Relaxed structures: SnGe2SeTe2

Films of SnGe2SeTe2 with (11-20) faces were cut to different thicknesses. Each has the bulk's composition, and bare surfaces. Indices refer to the conventional cell of the ordered crystal (P3m1). The in-plane lattice was held at the bulk's, and all atoms relaxed.

The (11-20) surface of SnGe2SeTe2 (P3m1), 6.3 Å film, relaxed in PBE (GPAW):
18
Lattice="10.907 0 0 0 7.3299 0 0 0 17.2299" pbc="T T F"
Te 8.744 6.259 6.513
Sn 0.337 3.577 6.559
Te 5.218 3.821 6.579
Se 1.734 1.421 6.678
Ge 7.385 1.089 6.756
Ge 3.7 5.89 6.753
Sn 0.042 0.132 8.615
Te 5.332 0.123 8.615
Ge 3.489 2.509 8.615
Te 9.048 2.671 8.615
Se 1.884 4.988 8.615
Ge 7.086 5.026 8.615
Ge 7.385 1.089 10.473
Ge 3.7 5.89 10.476
Se 1.734 1.421 10.552
Sn 0.337 3.577 10.671
Te 5.218 3.821 10.651
Te 8.744 6.259 10.717
